Relaxed structures: W2RuCo2Si4

In W2RuCo2Si4, every Ru atom was replaced by V, Mo, Ir or Pt. Each began in the structure of W2RuCo2Si4, and the atoms and the lattice relaxed within its symmetry.

W2RuCo2Si4 (P3m1), relaxed in HSE03+SOC:
{"group": "P3m1", "cell": {"a": 3.928, "c": 9.61}, "sites": [["Co", "1b", "1/3", "2/3", 0.3419], ["Co", "1c", "2/3", "1/3", 0.6596], ["Ru", "1a", 0, 0, 0.0002], ["Si", "1a", 0, 0, 0.2583], ["Si", "1a", 0, 0, 0.7443], ["Si", "1b", "1/3", "2/3", 0.589], ["Si", "1c", "2/3", "1/3", 0.9031], ["W", "1b", "1/3", "2/3", 0.085], ["W", "1c", "2/3", "1/3", 0.4186]]}

W2VCo2Si4 (P3m1), unstable to distortion according to a learned potential, relaxed in PBEsol:
{"group": "P3m1", "cell": {"a": 3.924, "c": 9.595}, "sites": [["Co", "1b", "1/3", "2/3", 0.3485], ["Co", "1c", "2/3", "1/3", 0.6618], ["Si", "1a", 0, 0, 0.2513], ["Si", "1a", 0, 0, 0.7321], ["Si", "1b", "1/3", "2/3", 0.59], ["Si", "1c", "2/3", "1/3", 0.9171], ["V", "1a", 0, 0, 0.988], ["W", "1b", "1/3", "2/3", 0.0901], ["W", "1c", "2/3", "1/3", 0.4211]]}

W2VCo2Si4 (P3m1), unstable to distortion according to a learned potential, relaxed in HSE06:
{"group": "P3m1", "cell": {"a": 3.947, "c": 9.518}, "sites": [["Co", "1b", "1/3", "2/3", 0.3488], ["Co", "1c", "2/3", "1/3", 0.6606], ["Si", "1a", 0, 0, 0.2496], ["Si", "1a", 0, 0, 0.7248], ["Si", "1b", "1/3", "2/3", 0.59], ["Si", "1c", "2/3", "1/3", 0.9324], ["V", "1a", 0, 0, 0.9825], ["W", "1b", "1/3", "2/3", 0.0896], ["W", "1c", "2/3", "1/3", 0.4217]]}

W2MoCo2Si4 (P3m1), unstable to distortion according to a learned potential, relaxed in PBEsol:
{"group": "P3m1", "cell": {"a": 3.903, "c": 9.991}, "sites": [["Co", "1b", "1/3", "2/3", 0.3495], ["Co", "1c", "2/3", "1/3", 0.6555], ["Mo", "1a", 0, 0, 0.0004], ["Si", "1a", 0, 0, 0.2614], ["Si", "1a", 0, 0, 0.7423], ["Si", "1b", "1/3", "2/3", 0.5855], ["Si", "1c", "2/3", "1/3", 0.8853], ["W", "1b", "1/3", "2/3", 0.0995], ["W", "1c", "2/3", "1/3", 0.4205]]}

W2MoCo2Si4 (P3m1), unstable to distortion according to a learned potential, relaxed in HSE06:
{"group": "P3m1", "cell": {"a": 3.889, "c": 10.044}, "sites": [["Co", "1b", "1/3", "2/3", 0.3506], ["Co", "1c", "2/3", "1/3", 0.655], ["Mo", "1a", 0, 0, 0.0014], ["Si", "1a", 0, 0, 0.2623], ["Si", "1a", 0, 0, 0.7435], ["Si", "1b", "1/3", "2/3", 0.5846], ["Si", "1c", "2/3", "1/3", 0.8818], ["W", "1b", "1/3", "2/3", 0.0998], ["W", "1c", "2/3", "1/3", 0.421]]}

W2MoCo2Si4 (P3m1), unstable to distortion according to a learned potential, relaxed in HSE03+SOC:
{"group": "P3m1", "cell": {"a": 3.892, "c": 10.052}, "sites": [["Co", "1b", "1/3", "2/3", 0.3504], ["Co", "1c", "2/3", "1/3", 0.6551], ["Mo", "1a", 0, 0, 0.0012], ["Si", "1a", 0, 0, 0.262], ["Si", "1a", 0, 0, 0.7434], ["Si", "1b", "1/3", "2/3", 0.5845], ["Si", "1c", "2/3", "1/3", 0.8818], ["W", "1b", "1/3", "2/3", 0.1005], ["W", "1c", "2/3", "1/3", 0.4211]]}

W2IrCo2Si4 (P3m1), relaxed in PBEsol:
{"group": "P3m1", "cell": {"a": 3.95, "c": 9.629}, "sites": [["Co", "1b", "1/3", "2/3", 0.3359], ["Co", "1c", "2/3", "1/3", 0.663], ["Ir", "1a", 0, 0, 0.0018], ["Si", "1a", 0, 0, 0.2654], ["Si", "1a", 0, 0, 0.7393], ["Si", "1b", "1/3", "2/3", 0.5856], ["Si", "1c", "2/3", "1/3", 0.9003], ["W", "1b", "1/3", "2/3", 0.0911], ["W", "1c", "2/3", "1/3", 0.4176]]}

W2IrCo2Si4 (P3m1), relaxed in HSE06:
{"group": "P3m1", "cell": {"a": 3.935, "c": 9.667}, "sites": [["Co", "1b", "1/3", "2/3", 0.3344], ["Co", "1c", "2/3", "1/3", 0.6647], ["Ir", "1a", 0, 0, 0.0018], ["Si", "1a", 0, 0, 0.2656], ["Si", "1a", 0, 0, 0.7398], ["Si", "1b", "1/3", "2/3", 0.5844], ["Si", "1c", "2/3", "1/3", 0.8993], ["W", "1b", "1/3", "2/3", 0.091], ["W", "1c", "2/3", "1/3", 0.419]]}

W2PtCo2Si4 (P3m1), unstable to distortion according to a learned potential, relaxed in PBEsol:
{"group": "P3m1", "cell": {"a": 3.873, "c": 9.996}, "sites": [["Co", "1b", "1/3", "2/3", 0.3523], ["Co", "1c", "2/3", "1/3", 0.6612], ["Pt", "1a", 0, 0, 0.9793], ["Si", "1a", 0, 0, 0.2568], ["Si", "1a", 0, 0, 0.7359], ["Si", "1b", "1/3", "2/3", 0.5876], ["Si", "1c", "2/3", "1/3", 0.892], ["W", "1b", "1/3", "2/3", 0.1109], ["W", "1c", "2/3", "1/3", 0.424]]}

W2PtCo2Si4 (P3m1), unstable to distortion according to a learned potential, relaxed in HSE06:
{"group": "P3m1", "cell": {"a": 3.861, "c": 10.027}, "sites": [["Co", "1b", "1/3", "2/3", 0.3542], ["Co", "1c", "2/3", "1/3", 0.6605], ["Pt", "1a", 0, 0, 0.9782], ["Si", "1a", 0, 0, 0.2592], ["Si", "1a", 0, 0, 0.7355], ["Si", "1b", "1/3", "2/3", 0.5875], ["Si", "1c", "2/3", "1/3", 0.8902], ["W", "1b", "1/3", "2/3", 0.109], ["W", "1c", "2/3", "1/3", 0.4257]]}

W2PtCo2Si4 (P3m1), unstable to distortion according to a learned potential, relaxed in HSE03+SOC:
{"group": "P3m1", "cell": {"a": 3.866, "c": 10.031}, "sites": [["Co", "1b", "1/3", "2/3", 0.3537], ["Co", "1c", "2/3", "1/3", 0.6608], ["Pt", "1a", 0, 0, 0.978], ["Si", "1a", 0, 0, 0.26], ["Si", "1a", 0, 0, 0.7354], ["Si", "1b", "1/3", "2/3", 0.5876], ["Si", "1c", "2/3", "1/3", 0.8904], ["W", "1b", "1/3", "2/3", 0.1087], ["W", "1c", "2/3", "1/3", 0.4255]]}
